Relaxed structures: Mg14InSn

One point defect at a time was put into Mg14InSn: Mg vacancy (site 3 of 5); Mg interstitial. The perfect cell has 32 atoms. Its lattice was held, and the atoms relaxed.

Mg14InSn (P4/mmm), relaxed in r2SCAN:
{"group": "P4/mmm", "cell": {"a": 6.309, "c": 9.062}, "sites": [["In", "1b", 0, 0, 0.5], ["Mg", "1a", 0, 0, 0], ["Mg", "1c", 0.5, 0.5, 0], ["Mg", "2e", 0, 0.5, 0.5], ["Mg", "2f", 0, 0.5, 0], ["Mg", "8r", 0.25, 0.25, 0.2535], ["Sn", "1d", 0.5, 0.5, 0.5]]}

Mg14InSn (P4/mmm), relaxed in PBEsol:
{"group": "P4/mmm", "cell": {"a": 6.303, "c": 9.044}, "sites": [["In", "1b", 0, 0, 0.5], ["Mg", "1a", 0, 0, 0], ["Mg", "1c", 0.5, 0.5, 0], ["Mg", "2e", 0, 0.5, 0.5], ["Mg", "2f", 0, 0.5, 0], ["Mg", "8r", 0.2499, 0.2499, 0.2532], ["Sn", "1d", 0.5, 0.5, 0.5]]}

Mg14InSn (P4/mmm), relaxed in r2SCAN+D3(BJ):
{"group": "P4/mmm", "cell": {"a": 6.248, "c": 9.007}, "sites": [["In", "1b", 0, 0, 0.5], ["Mg", "1a", 0, 0, 0], ["Mg", "1c", 0.5, 0.5, 0], ["Mg", "2e", 0, 0.5, 0.5], ["Mg", "2f", 0, 0.5, 0], ["Mg", "8r", 0.2499, 0.2499, 0.2531], ["Sn", "1d", 0.5, 0.5, 0.5]]}

A neutral Mg vacancy (site 3 of 5) in Mg14InSn (P4/mmm), 32-atom cell, relaxed in r2SCAN:
{"group": "Fmmm", "cell": {"a": 12.617, "b": 12.617, "c": 18.124}, "sites": [["In", "8g", 0.2468, 0, 0.5], ["Mg", "4b", 0, 0, 0.5], ["Mg", "8c", 0, 0.25, 0.25], ["Mg", "8d", 0.25, 0, 0.25], ["Mg", "8e", 0.25, 0.25, 0], ["Mg", "8f", 0.25, 0.25, 0.25], ["Mg", "8i", 0, 0, 0.2478], ["Mg", "32p", 0.1239, 0.1236, 0.1194], ["Mg", "32p", 0.125, 0.1247, 0.3761], ["Sn", "8h", 0, 0.2488, 0.5]]}

A neutral Mg vacancy (site 3 of 5) in Mg14InSn (P4/mmm), 32-atom cell, relaxed in PBEsol:
{"group": "Fmmm", "cell": {"a": 12.605, "b": 12.605, "c": 18.088}, "sites": [["In", "8g", 0.2472, 0, 0.5], ["Mg", "4b", 0, 0, 0.5], ["Mg", "8c", 0, 0.25, 0.25], ["Mg", "8d", 0.25, 0, 0.25], ["Mg", "8e", 0.25, 0.25, 0], ["Mg", "8f", 0.25, 0.25, 0.25], ["Mg", "8i", 0, 0, 0.248], ["Mg", "32p", 0.1236, 0.1232, 0.1193], ["Mg", "32p", 0.1252, 0.1248, 0.376], ["Sn", "8h", 0, 0.2489, 0.5]]}

A neutral Mg interstitial in Mg14InSn (P4/mmm), 32-atom cell, relaxed in r2SCAN:
{"group": "I4mm", "cell": {"a": 8.922, "c": 18.124}, "sites": [["In", "4b", 0, 0.5, 0.2555], ["Mg", "2a", 0, 0, 0.0078], ["Mg", "2a", 0, 0, 0.3154], ["Mg", "2a", 0, 0, 0.4953], ["Mg", "4b", 0, 0.5, 0.002], ["Mg", "8c", 0.2399, 0.2399, 0.2547], ["Mg", "8c", 0.2478, 0.2478, 0.5043], ["Mg", "8d", 0, 0.2373, 0.6315], ["Mg", "8d", 0, 0.241, 0.8799], ["Mg", "8d", 0, 0.2791, 0.3833], ["Mg", "8d", 0, 0.2929, 0.1249], ["Sn", "2a", 0, 0, 0.1698], ["Sn", "2a", 0, 0, 0.7576]]}

A neutral Mg interstitial in Mg14InSn (P4/mmm), 32-atom cell, relaxed in PBEsol:
{"group": "I4mm", "cell": {"a": 8.913, "c": 18.088}, "sites": [["In", "4b", 0, 0.5, 0.2565], ["Mg", "2a", 0, 0, 0.0062], ["Mg", "2a", 0, 0, 0.3135], ["Mg", "2a", 0, 0, 0.4962], ["Mg", "4b", 0, 0.5, 0.0015], ["Mg", "8c", 0.2398, 0.2398, 0.2545], ["Mg", "8c", 0.2482, 0.2482, 0.5047], ["Mg", "8d", 0, 0.237, 0.6319], ["Mg", "8d", 0, 0.2419, 0.8796], ["Mg", "8d", 0, 0.2773, 0.3835], ["Mg", "8d", 0, 0.2953, 0.1253], ["Sn", "2a", 0, 0, 0.1672], ["Sn", "2a", 0, 0, 0.7578]]}

A neutral Mg interstitial in Mg14InSn (P4/mmm), 32-atom cell, relaxed in r2SCAN+D3(BJ):
{"group": "I4mm", "cell": {"a": 8.836, "c": 18.014}, "sites": [["In", "4b", 0, 0.5, 0.255], ["Mg", "2a", 0, 0, 0.0086], ["Mg", "2a", 0, 0, 0.3175], ["Mg", "2a", 0, 0, 0.4951], ["Mg", "4b", 0, 0.5, 0.0022], ["Mg", "8c", 0.2393, 0.2393, 0.2545], ["Mg", "8c", 0.2479, 0.2479, 0.5041], ["Mg", "8d", 0, 0.2375, 0.6313], ["Mg", "8d", 0, 0.2406, 0.8798], ["Mg", "8d", 0, 0.2804, 0.3834], ["Mg", "8d", 0, 0.2921, 0.1244], ["Sn", "2a", 0, 0, 0.172], ["Sn", "2a", 0, 0, 0.7575]]}
